Relaxed structures: In5Ga3Te4Se4

Biaxial strain was applied to In5Ga3Te4Se4 in the (0001) plane. Positive strain is tensile. The atoms and the rest of the lattice relaxed, so that the only stress is the imposed one.

In5Ga3Te4Se4 (P3m1), relaxed in rev-vdW-DF2 (VASP):
{"group": "P3m1", "cell": {"a": 4.106, "c": 34.017}, "sites": [["Ga", "1b", "1/3", "2/3", 0.1739], ["Ga", "1b", "1/3", "2/3", 0.6572], ["Ga", "1c", "2/3", "1/3", 0.4216], ["In", "1b", "1/3", "2/3", 0.0964], ["In", "1b", "1/3", "2/3", 0.5798], ["In", "1c", "2/3", "1/3", 0.3441], ["In", "1c", "2/3", "1/3", 0.8273], ["In", "1c", "2/3", "1/3", 0.9095], ["Se", "1b", "1/3", "2/3", 0.4523], ["Se", "1b", "1/3", "2/3", 0.79], ["Se", "1c", "2/3", "1/3", 0.2046], ["Se", "1c", "2/3", "1/3", 0.5429], ["Te", "1b", "1/3", "2/3", 0.2994], ["Te", "1b", "1/3", "2/3", 0.9545], ["Te", "1c", "2/3", "1/3", 0.0515], ["Te", "1c", "2/3", "1/3", 0.695]]}

In5Ga3Te4Se4 (P3m1), -0.5% biaxial strain in the (0001) plane, relaxed in HSE06+D3 (VASP):
{"group": "P3m1", "cell": {"a": 4.048, "c": 34.869}, "sites": [["Ga", "1b", "1/3", "2/3", 0.1722], ["Ga", "1b", "1/3", "2/3", 0.6564], ["Ga", "1c", "2/3", "1/3", 0.4203], ["In", "1b", "1/3", "2/3", 0.0971], ["In", "1b", "1/3", "2/3", 0.5812], ["In", "1c", "2/3", "1/3", 0.3452], ["In", "1c", "2/3", "1/3", 0.8286], ["In", "1c", "2/3", "1/3", 0.9083], ["Se", "1b", "1/3", "2/3", 0.4499], ["Se", "1b", "1/3", "2/3", 0.7931], ["Se", "1c", "2/3", "1/3", 0.2018], ["Se", "1c", "2/3", "1/3", 0.5458], ["Te", "1b", "1/3", "2/3", 0.302], ["Te", "1b", "1/3", "2/3", 0.9517], ["Te", "1c", "2/3", "1/3", 0.0538], ["Te", "1c", "2/3", "1/3", 0.6928]]}

In5Ga3Te4Se4 (P3m1), -0.5% biaxial strain in the (0001) plane, relaxed in rev-vdW-DF2 (VASP):
{"group": "P3m1", "cell": {"a": 4.086, "c": 34.127}, "sites": [["Ga", "1b", "1/3", "2/3", 0.1737], ["Ga", "1b", "1/3", "2/3", 0.6572], ["Ga", "1c", "2/3", "1/3", 0.4214], ["In", "1b", "1/3", "2/3", 0.0965], ["In", "1b", "1/3", "2/3", 0.58], ["In", "1c", "2/3", "1/3", 0.3442], ["In", "1c", "2/3", "1/3", 0.8274], ["In", "1c", "2/3", "1/3", 0.9094], ["Se", "1b", "1/3", "2/3", 0.4523], ["Se", "1b", "1/3", "2/3", 0.79], ["Se", "1c", "2/3", "1/3", 0.2046], ["Se", "1c", "2/3", "1/3", 0.5429], ["Te", "1b", "1/3", "2/3", 0.2993], ["Te", "1b", "1/3", "2/3", 0.9546], ["Te", "1c", "2/3", "1/3", 0.0514], ["Te", "1c", "2/3", "1/3", 0.6951]]}

In5Ga3Te4Se4 (P3m1), -0.5% biaxial strain in the (0001) plane, relaxed in r2SCAN+D3(BJ) (VASP):
{"group": "P3m1", "cell": {"a": 4.05, "c": 34.325}, "sites": [["Ga", "1b", "1/3", "2/3", 0.1735], ["Ga", "1b", "1/3", "2/3", 0.6563], ["Ga", "1c", "2/3", "1/3", 0.4211], ["In", "1b", "1/3", "2/3", 0.0975], ["In", "1b", "1/3", "2/3", 0.5802], ["In", "1c", "2/3", "1/3", 0.3451], ["In", "1c", "2/3", "1/3", 0.8276], ["In", "1c", "2/3", "1/3", 0.9085], ["Se", "1b", "1/3", "2/3", 0.4512], ["Se", "1b", "1/3", "2/3", 0.7911], ["Se", "1c", "2/3", "1/3", 0.2035], ["Se", "1c", "2/3", "1/3", 0.544], ["Te", "1b", "1/3", "2/3", 0.301], ["Te", "1b", "1/3", "2/3", 0.9528], ["Te", "1c", "2/3", "1/3", 0.0532], ["Te", "1c", "2/3", "1/3", 0.6933]]}

In5Ga3Te4Se4 (P3m1), -1% biaxial strain in the (0001) plane, relaxed in HSE06+D3 (VASP):
{"group": "P3m1", "cell": {"a": 4.027, "c": 34.982}, "sites": [["Ga", "1b", "1/3", "2/3", 0.1719], ["Ga", "1b", "1/3", "2/3", 0.6565], ["Ga", "1c", "2/3", "1/3", 0.4199], ["In", "1b", "1/3", "2/3", 0.097], ["In", "1b", "1/3", "2/3", 0.5816], ["In", "1c", "2/3", "1/3", 0.3451], ["In", "1c", "2/3", "1/3", 0.829], ["In", "1c", "2/3", "1/3", 0.9084], ["Se", "1b", "1/3", "2/3", 0.4496], ["Se", "1b", "1/3", "2/3", 0.7932], ["Se", "1c", "2/3", "1/3", 0.2016], ["Se", "1c", "2/3", "1/3", 0.546], ["Te", "1b", "1/3", "2/3", 0.3017], ["Te", "1b", "1/3", "2/3", 0.9519], ["Te", "1c", "2/3", "1/3", 0.0535], ["Te", "1c", "2/3", "1/3", 0.6931]]}

In5Ga3Te4Se4 (P3m1), -1% biaxial strain in the (0001) plane, relaxed in rev-vdW-DF2 (VASP):
{"group": "P3m1", "cell": {"a": 4.065, "c": 34.243}, "sites": [["Ga", "1b", "1/3", "2/3", 0.1735], ["Ga", "1b", "1/3", "2/3", 0.6571], ["Ga", "1c", "2/3", "1/3", 0.4212], ["In", "1b", "1/3", "2/3", 0.0966], ["In", "1b", "1/3", "2/3", 0.5802], ["In", "1c", "2/3", "1/3", 0.3444], ["In", "1c", "2/3", "1/3", 0.8276], ["In", "1c", "2/3", "1/3", 0.9093], ["Se", "1b", "1/3", "2/3", 0.4523], ["Se", "1b", "1/3", "2/3", 0.7899], ["Se", "1c", "2/3", "1/3", 0.2046], ["Se", "1c", "2/3", "1/3", 0.5429], ["Te", "1b", "1/3", "2/3", 0.2992], ["Te", "1b", "1/3", "2/3", 0.9546], ["Te", "1c", "2/3", "1/3", 0.0514], ["Te", "1c", "2/3", "1/3", 0.6952]]}

In5Ga3Te4Se4 (P3m1), -1% biaxial strain in the (0001) plane, relaxed in r2SCAN+D3(BJ) (VASP):
{"group": "P3m1", "cell": {"a": 4.03, "c": 34.428}, "sites": [["Ga", "1b", "1/3", "2/3", 0.1732], ["Ga", "1b", "1/3", "2/3", 0.6563], ["Ga", "1c", "2/3", "1/3", 0.421], ["In", "1b", "1/3", "2/3", 0.0975], ["In", "1b", "1/3", "2/3", 0.5805], ["In", "1c", "2/3", "1/3", 0.3453], ["In", "1c", "2/3", "1/3", 0.8278], ["In", "1c", "2/3", "1/3", 0.9084], ["Se", "1b", "1/3", "2/3", 0.4512], ["Se", "1b", "1/3", "2/3", 0.791], ["Se", "1c", "2/3", "1/3", 0.2035], ["Se", "1c", "2/3", "1/3", 0.544], ["Te", "1b", "1/3", "2/3", 0.3009], ["Te", "1b", "1/3", "2/3", 0.9529], ["Te", "1c", "2/3", "1/3", 0.0531], ["Te", "1c", "2/3", "1/3", 0.6935]]}

In5Ga3Te4Se4 (P3m1), -1.5% biaxial strain in the (0001) plane, relaxed in HSE06+D3 (VASP):
{"group": "P3m1", "cell": {"a": 4.007, "c": 34.992}, "sites": [["Ga", "1b", "1/3", "2/3", 0.1725], ["Ga", "1b", "1/3", "2/3", 0.656], ["Ga", "1c", "2/3", "1/3", 0.4203], ["In", "1b", "1/3", "2/3", 0.0977], ["In", "1b", "1/3", "2/3", 0.5812], ["In", "1c", "2/3", "1/3", 0.3455], ["In", "1c", "2/3", "1/3", 0.8285], ["In", "1c", "2/3", "1/3", 0.9079], ["Se", "1b", "1/3", "2/3", 0.4502], ["Se", "1b", "1/3", "2/3", 0.7924], ["Se", "1c", "2/3", "1/3", 0.2025], ["Se", "1c", "2/3", "1/3", 0.5453], ["Te", "1b", "1/3", "2/3", 0.3018], ["Te", "1b", "1/3", "2/3", 0.9517], ["Te", "1c", "2/3", "1/3", 0.0539], ["Te", "1c", "2/3", "1/3", 0.6928]]}

In5Ga3Te4Se4 (P3m1), -1.5% biaxial strain in the (0001) plane, relaxed in rev-vdW-DF2 (VASP):
{"group": "P3m1", "cell": {"a": 4.045, "c": 34.376}, "sites": [["Ga", "1b", "1/3", "2/3", 0.1733], ["Ga", "1b", "1/3", "2/3", 0.657], ["Ga", "1c", "2/3", "1/3", 0.421], ["In", "1b", "1/3", "2/3", 0.0968], ["In", "1b", "1/3", "2/3", 0.5804], ["In", "1c", "2/3", "1/3", 0.3445], ["In", "1c", "2/3", "1/3", 0.8278], ["In", "1c", "2/3", "1/3", 0.9091], ["Se", "1b", "1/3", "2/3", 0.4523], ["Se", "1b", "1/3", "2/3", 0.7899], ["Se", "1c", "2/3", "1/3", 0.2047], ["Se", "1c", "2/3", "1/3", 0.5429], ["Te", "1b", "1/3", "2/3", 0.2992], ["Te", "1b", "1/3", "2/3", 0.9546], ["Te", "1c", "2/3", "1/3", 0.0514], ["Te", "1c", "2/3", "1/3", 0.6952]]}

In5Ga3Te4Se4 (P3m1), -1.5% biaxial strain in the (0001) plane, relaxed in r2SCAN+D3(BJ) (VASP):
{"group": "P3m1", "cell": {"a": 4.009, "c": 34.516}, "sites": [["Ga", "1b", "1/3", "2/3", 0.1731], ["Ga", "1b", "1/3", "2/3", 0.6562], ["Ga", "1c", "2/3", "1/3", 0.4209], ["In", "1b", "1/3", "2/3", 0.0976], ["In", "1b", "1/3", "2/3", 0.5807], ["In", "1c", "2/3", "1/3", 0.3454], ["In", "1c", "2/3", "1/3", 0.8279], ["In", "1c", "2/3", "1/3", 0.9083], ["Se", "1b", "1/3", "2/3", 0.4513], ["Se", "1b", "1/3", "2/3", 0.7909], ["Se", "1c", "2/3", "1/3", 0.2035], ["Se", "1c", "2/3", "1/3", 0.5439], ["Te", "1b", "1/3", "2/3", 0.3008], ["Te", "1b", "1/3", "2/3", 0.953], ["Te", "1c", "2/3", "1/3", 0.0529], ["Te", "1c", "2/3", "1/3", 0.6936]]}

In5Ga3Te4Se4 (P3m1), -1.5% biaxial strain in the (0001) plane, other dimensions held, relaxed in HSE06+D3 (VASP):
{"group": "P3m1", "cell": {"a": 4.007, "c": 34.569}, "sites": [["Ga", "1b", "1/3", "2/3", 0.1725], ["Ga", "1b", "1/3", "2/3", 0.6567], ["Ga", "1c", "2/3", "1/3", 0.4205], ["In", "1b", "1/3", "2/3", 0.097], ["In", "1b", "1/3", "2/3", 0.5811], ["In", "1c", "2/3", "1/3", 0.3449], ["In", "1c", "2/3", "1/3", 0.8284], ["In", "1c", "2/3", "1/3", 0.9085], ["Se", "1b", "1/3", "2/3", 0.4507], ["Se", "1b", "1/3", "2/3", 0.7919], ["Se", "1c", "2/3", "1/3", 0.2028], ["Se", "1c", "2/3", "1/3", 0.5448], ["Te", "1b", "1/3", "2/3", 0.3007], ["Te", "1b", "1/3", "2/3", 0.9528], ["Te", "1c", "2/3", "1/3", 0.0527], ["Te", "1c", "2/3", "1/3", 0.6939]]}

In5Ga3Te4Se4 (P3m1), -1.5% biaxial strain in the (0001) plane, other dimensions held, relaxed in rev-vdW-DF2 (VASP):
{"group": "P3m1", "cell": {"a": 4.045, "c": 34.018}, "sites": [["Ga", "1b", "1/3", "2/3", 0.1737], ["Ga", "1b", "1/3", "2/3", 0.6573], ["Ga", "1c", "2/3", "1/3", 0.4214], ["In", "1b", "1/3", "2/3", 0.0965], ["In", "1b", "1/3", "2/3", 0.5801], ["In", "1c", "2/3", "1/3", 0.3443], ["In", "1c", "2/3", "1/3", 0.8274], ["In", "1c", "2/3", "1/3", 0.9094], ["Se", "1b", "1/3", "2/3", 0.4529], ["Se", "1b", "1/3", "2/3", 0.7893], ["Se", "1c", "2/3", "1/3", 0.2052], ["Se", "1c", "2/3", "1/3", 0.5422], ["Te", "1b", "1/3", "2/3", 0.2986], ["Te", "1b", "1/3", "2/3", 0.9553], ["Te", "1c", "2/3", "1/3", 0.0507], ["Te", "1c", "2/3", "1/3", 0.6957]]}

In5Ga3Te4Se4 (P3m1), -1.5% biaxial strain in the (0001) plane, other dimensions held, relaxed in r2SCAN+D3(BJ) (VASP):
{"group": "P3m1", "cell": {"a": 4.009, "c": 34.201}, "sites": [["Ga", "1b", "1/3", "2/3", 0.1737], ["Ga", "1b", "1/3", "2/3", 0.6563], ["Ga", "1c", "2/3", "1/3", 0.4211], ["In", "1b", "1/3", "2/3", 0.0976], ["In", "1b", "1/3", "2/3", 0.5802], ["In", "1c", "2/3", "1/3", 0.345], ["In", "1c", "2/3", "1/3", 0.8276], ["In", "1c", "2/3", "1/3", 0.9086], ["Se", "1b", "1/3", "2/3", 0.4517], ["Se", "1b", "1/3", "2/3", 0.7904], ["Se", "1c", "2/3", "1/3", 0.2043], ["Se", "1c", "2/3", "1/3", 0.5432], ["Te", "1b", "1/3", "2/3", 0.3001], ["Te", "1b", "1/3", "2/3", 0.9537], ["Te", "1c", "2/3", "1/3", 0.0526], ["Te", "1c", "2/3", "1/3", 0.6939]]}
